Relaxed structures: AuAsO4

In AuAsO4, every As atom was replaced by P, Sb or Bi. Each began in the structure of AuAsO4, and the atoms and the lattice relaxed within its symmetry.

AuAsO4 (I-4), relaxed in LDA (VASP):
{"group": "I-4", "cell": {"a": 6.011, "c": 4.33}, "sites": [["As", "2d", 0, 0.5, 0.75], ["Au", "2a", 0, 0, 0], ["O", "8g", 0.1189, 0.3053, 0.9896]]}

AuAsO4 (I-4), relaxed in mBEEF (VASP):
{"group": "I-4", "cell": {"a": 6.075, "c": 4.564}, "sites": [["As", "2d", 0, 0.5, 0.75], ["Au", "2a", 0, 0, 0], ["O", "8g", 0.1114, 0.3062, 0.978]]}

AuPO4 (I-4), relaxed in LDA (VASP):
{"group": "I-4", "cell": {"a": 5.895, "c": 4.136}, "sites": [["Au", "2a", 0, 0, 0], ["O", "8g", 0.1057, 0.3159, 0.9697], ["P", "2d", 0, 0.5, 0.75]]}

AuPO4 (I-4), relaxed in mBEEF (VASP):
{"group": "I-4", "cell": {"a": 5.939, "c": 4.345}, "sites": [["Au", "2a", 0, 0, 0], ["O", "8g", 0.0993, 0.3169, 0.9595], ["P", "2d", 0, 0.5, 0.75]]}

AuSbO4 (I-4), relaxed in LDA (VASP):
{"group": "I-4", "cell": {"a": 6.176, "c": 4.54}, "sites": [["Au", "2a", 0, 0, 0], ["O", "8g", 0.1276, 0.2912, 0.0088], ["Sb", "2d", 0, 0.5, 0.75]]}

AuSbO4 (I-4), relaxed in mBEEF (VASP):
{"group": "I-4", "cell": {"a": 6.288, "c": 4.779}, "sites": [["Au", "2a", 0, 0, 0], ["O", "8g", 0.1155, 0.2919, 0.9955], ["Sb", "2d", 0, 0.5, 0.75]]}

AuBiO4 (I-4), unstable to distortion according to a learned potential, relaxed in PBEsol (Quantum ESPRESSO):
{"group": "I-4", "cell": {"a": 6.207, "c": 4.957}, "sites": [["Au", "2a", 0, 0, 0], ["Bi", "2d", 0, 0.5, 0.75], ["O", "8g", 0.1438, 0.2805, 0.0126]]}

AuBiO4 (I-4), unstable to distortion according to a learned potential, relaxed in r2SCAN (VASP):
{"group": "I-4", "cell": {"a": 6.225, "c": 4.94}, "sites": [["Au", "2a", 0, 0, 0], ["Bi", "2d", 0, 0.5, 0.75], ["O", "8g", 0.1418, 0.2844, 0.0105]]}

AuBiO4 (I-4), unstable to distortion according to a learned potential, relaxed in LDA (VASP):
{"group": "I-4", "cell": {"a": 6.032, "c": 4.917}, "sites": [["Au", "2a", 0, 0, 0], ["Bi", "2d", 0, 0.5, 0.75], ["O", "8g", 0.1596, 0.2808, 0.0165]]}

AuBiO4 (I-4), unstable to distortion according to a learned potential, relaxed in mBEEF (VASP):
{"group": "I-4", "cell": {"a": 6.366, "c": 4.926}, "sites": [["Au", "2a", 0, 0, 0], ["Bi", "2d", 0, 0.5, 0.75], ["O", "8g", 0.1252, 0.2814, 0.0083]]}

AuPO4 (I-4), held on the lattice of AuAsO4, relaxed in HSE06 (VASP):
{"group": "I-4", "cell": {"a": 6.047, "c": 4.56}, "sites": [["Au", "2a", 0, 0, 0], ["O", "8g", 0.0883, 0.3154, 0.9528], ["P", "2d", 0, 0.5, 0.75]]}

AuPO4 (I-4), held on the lattice of AuAsO4, relaxed in LDA (VASP):
{"group": "I-4", "cell": {"a": 6.011, "c": 4.33}, "sites": [["Au", "2a", 0, 0, 0], ["O", "8g", 0.0938, 0.3148, 0.9633], ["P", "2d", 0, 0.5, 0.75]]}

AuPO4 (I-4), held on the lattice of AuAsO4, relaxed in mBEEF (VASP):
{"group": "I-4", "cell": {"a": 6.076, "c": 4.562}, "sites": [["Au", "2a", 0, 0, 0], ["O", "8g", 0.086, 0.3159, 0.9527], ["P", "2d", 0, 0.5, 0.75]]}
